Crystal record: Ca3Sn2O7 (Cmcm)

Ca3Sn2O7 was built from Sr3Sn2O7 (Cmcm) by replacing Sr by Ca.

The geometry is from r2SCAN (VASP, 520 eV cutoff) under symmetry constraints. Single-point runs followed with the hybrid PBE0@PBE (GPAW). Values from PBEsol (VASP) follow a separate relaxation.

Computing times, on virtual CPUs of a shared Intel Xeon server
Method | k-points | One run
r2SCAN (VASP) | 4×4×4 | not given
PBEsol (VASP) | 4×4×4 | not given
mBJ (VASP) | 4×4×4 | not given
PBE0@PBE (GPAW) | 2×2×2 | 5 min on 8 CPUs
One run is the wall time to compute the 24-atom cell from scratch, at fixed geometry with those k-points, plus any analysis of its bands, orbitals and charges, which differs between methods.

A machine-learned potential finds that this structure, once disturbed, distorts and gains at least 16 meV per atom.

data_Ca3Sn2O7
_symmetry_space_group_name_H-M 'Cmcm'
_symmetry_Int_Tables_number 63
_cell_length_a 19.751
_cell_length_b 5.697
_cell_length_c 5.635
_cell_angle_alpha 90
_cell_angle_beta 90
_cell_angle_gamma 90
loop_
_atom_site_label
_atom_site_fract_x
_atom_site_fract_y
_atom_site_fract_z
O1 0.0766 0 0
O2 0.3758 0 0
O3 0.2002 0.1594 0.25
O4 0 0.3592 0.25
Ca1 0 0.228 0.75
Ca2 0.3091 0.2599 0.25
Sn1 0.1004 0.2533 0.25

Sn has 6 O at 2.04 to 2.07 Å.

At 0 K, the machine-learned potential MACE-MPA-0 finds it unstable, with imaginary vibration at the zone centre (down to 134i cm⁻¹).

Band gap (eV): r2SCAN gives 3.29, PBE0@PBE gives 4.95, PBEsol gives 2.53
Formation energy (eV/atom): r2SCAN gives −2.607, PBEsol gives −2.452
Volume per atom (Å³): r2SCAN gives 13.21, PBEsol gives 13.14
Harmonic-mean electron mass (m_e): r2SCAN gives 0.426, PBEsol gives 0.420
Harmonic-mean hole mass (m_e): r2SCAN gives 1.84, PBEsol gives 1.65

In r2SCAN the gap is direct; the valence edge is mainly O p; the conduction edge is mainly Sn s, O s and O p. mBJ in the program VASP disagrees on the harmonic-mean hole mass, giving 2.53 m_e.